Triclinic RbLiH2Br2Cl2 from first principles

RbLiH2Br2Cl2 was built from RbLiH2Cl4 (I222) by replacing 50% of the Cl by Br in an ordered pattern, then rearranging the Br and Cl atoms into a pattern of space group P1.

Structure relaxed by HSE06 in the program VASP. Relaxed separately: r2SCAN (VASP) and the machine-learned potential PET-MAD-S 1.6.

Computing times, on virtual CPUs of a shared Intel Xeon server
Method | k-points | One run
HSE06 (VASP) | 3×3×2 | 6.6 min on 16 CPUs
r2SCAN (VASP) | 5×5×3 | 4.8 min on 8 CPUs
TASK (VASP) | 5×5×3 | 5.7 min on 4 CPUs
TPSSh (VASP) | 3×3×2 | 5.9 min on 12 CPUs
PET-MAD-S 1.6 | n/a | under 1 s on 1 CPU
One run is the wall time to compute the 16-atom cell from scratch, at fixed geometry with those k-points, plus any analysis of its bands, orbitals and charges, which differs between methods. Semilocal runs correct the energies, forces and stresses of HSE06 (VASP) for a coarse k-mesh, and a single run's time leaves them out.

The formation energy's elemental references include the Br2 molecule. The HSE06 k-mesh is coarse, which can put its gap about 0.05 eV off.

The crystal is triclinic (P1). Its primitive cell in fractional coordinates:
a, b, c = 6.449, 7.071, 10.725 Å; α, β, γ = 69.84°, 104.76°, 103.36°
H 0.3945 0.5884 0.0677
H 0.8619 0.074 0.564
H 0.0853 0.8758 0.4491
H 0.5874 0.4539 0.8893
Li 0.7564 0.2552 0.2382
Li 0.2647 0.7739 0.7538
Br 0.5759 0.185 0.0194
Br 0.121 0.1377 0.311
Br 0.6757 0.6011 0.2004
Br 0.1483 0.1062 0.6992
Cl 0.0709 0.6825 0.545
Cl 0.6069 0.6437 0.7896
Cl 0.6634 0.0618 0.483
Cl 0.1941 0.5846 0.9834
Rb 0.0242 0.0015 0.0174
Rb 0.4694 0.4747 0.4896

Property | HSE06 | r2SCAN | PET-MAD-S 1.6
Band gap (eV) | 5.47 | 5.06 | n/a
Formation energy (eV/atom) | −1.170 | −1.266 | −1.256
Volume per atom (Å³) | 27.40 | 25.47 | 25.52
Bulk modulus (GPa) | n/a | n/a | 12

In HSE06 the gap is direct in this ordered cell; the valence edge is mainly Br p. TASK in the program VASP disagrees on the band gap, giving 7.30 eV.

At 0 K, PET-MAD-S 1.6 finds no imaginary vibration in a supercell of 64 atoms. In HSE06 another ordering, of space group C2, lies 4 meV/atom lower.